Computed properties of BaPd2O4 (P21/m)

BaPd2O4 was modelled from BaPd2S4 (P21/m) by replacing S by O.

We optimised the atoms and lattice with plane-wave HSE06 in VASP, keeping the symmetry. We then ran mBEEF (VASP) on the result. For comparison we relaxed it with r2SCAN (VASP) and the machine-learned potential MACE-MPA-0.

Computing times, on virtual CPUs of a shared AMD EPYC server
Method | k-points | One run
HSE06 (VASP) | 3×3×3 | 20 min on 16 CPUs
r2SCAN (VASP) | 4×4×4 | 2.2 min on 4 CPUs
mBEEF (VASP) | 4×4×4 | 6.7 min on 2 CPUs
N12-SX (VASP) | 2×2×2 | 6.6 min on 8 CPUs
MACE-MPA-0 | n/a | under 1 s on 1 CPU
One run is the wall time to compute the 14-atom cell from scratch, at fixed geometry with those k-points, plus any analysis of its bands, orbitals and charges, which differs between methods. Semilocal runs correct the energies, forces and stresses of HSE06 (VASP) for a coarse k-mesh, and a single run's time leaves them out.

mBEEF is a meta-GGA that was fitted to molecules, solids and adsorption together. mBEEF typically makes a semiconductor's gap 0.5 eV too narrow. The HSE06 k-mesh is coarse, which can put its gap about 0.05 eV off.

The crystal is monoclinic (P21/m). Its primitive cell in extended XYZ format, in Å:
14
Lattice="-5.7186 0 -0.0118 0 -5.9151 0 2.1793 0 5.9856" pbc="T T T"
O 1.635 -1.479 4.689
O -5.174 -4.436 1.285
O -3.514 -1.479 3.344
O -0.025 -4.436 2.63
O -1.813 -0.025 0.878
O -1.726 -5.89 5.096
O -1.726 -2.983 5.096
O -1.813 -2.932 0.878
Pd 0 0 0
Pd 0 -2.958 0
Pd -2.95 -1.479 0.094
Pd -0.59 -4.436 5.88
Ba -0.55 -1.479 2.978
Ba -2.989 -4.436 2.996

At 0 K, MACE-MPA-0 finds no imaginary vibration at the zone centre.

Band gap (eV): HSE06 gives 2.24, r2SCAN gives 0.79, mBEEF gives 1.09
Formation energy (eV/atom): HSE06 gives −1.143, r2SCAN gives −1.229, MACE-MPA-0 gives −1.145
Volume per atom (Å³): HSE06 gives 14.45, r2SCAN gives 14.45, MACE-MPA-0 gives 14.90
Bulk modulus (GPa): MACE-MPA-0 gives 68
Harmonic-mean electron mass (m_e): r2SCAN gives 1.747, mBEEF gives 1.883
Harmonic-mean hole mass (m_e): r2SCAN gives 1.01, mBEEF gives 0.99

In HSE06 the gap is indirect.